IrCu3 (Cmmm)

IrCu3 was derived from CoCu3 (Cmmm; itself made from Cu by substitution) by replacing Co by Ir.

PBEsol: plane-wave DFT (GPAW), gave the structure
MACE-MPA-0: machine-learned potential, relaxed for itself

Computing times, on virtual CPUs of a shared server
Method | k-points | One run
PBEsol (GPAW) | 9×9×15 | 2.6 min on 2 CPUs
MACE-MPA-0 | n/a | under 1 s on 1 CPU
One run is the wall time to compute the 4-atom cell from scratch, at fixed geometry with those k-points, plus any analysis of its bands, orbitals and charges, which differs between methods.

The density of states is a broadened average over interpolated bands, and can be 20% or more from the value at the Fermi level itself. The Fermi velocity is from interpolated bands, which at times puts it 10 to 20% too low.

The crystal is orthorhombic (Cmmm). Its primitive cell in fractional coordinates:
a, b, c = 4.455, 4.455, 2.598 Å; α, β, γ = 90°, 90°, 108.3°
Ir 0.5 0.5 0
Cu 0 0 0
Cu 0.5 0 0.5
Cu 0 0.5 0.5

Property | PBEsol | MACE-MPA-0
Formation energy (eV/atom) | 0.089 | 0.073
Volume per atom (Å³) | 12.24 | 12.72
Bulk modulus (GPa) | n/a | 179
Density of states at E_F (states/eV per atom) | 0.69 | n/a
Mean Fermi velocity (10⁵ m/s) | 3.9 | n/a

It has no band gap in PBEsol, and the states at the Fermi level are mainly Ir d and Cu d.

At 0 K, MACE-MPA-0 finds no imaginary vibration in a supercell of 64 atoms. In PBEsol it is unstable against its elements.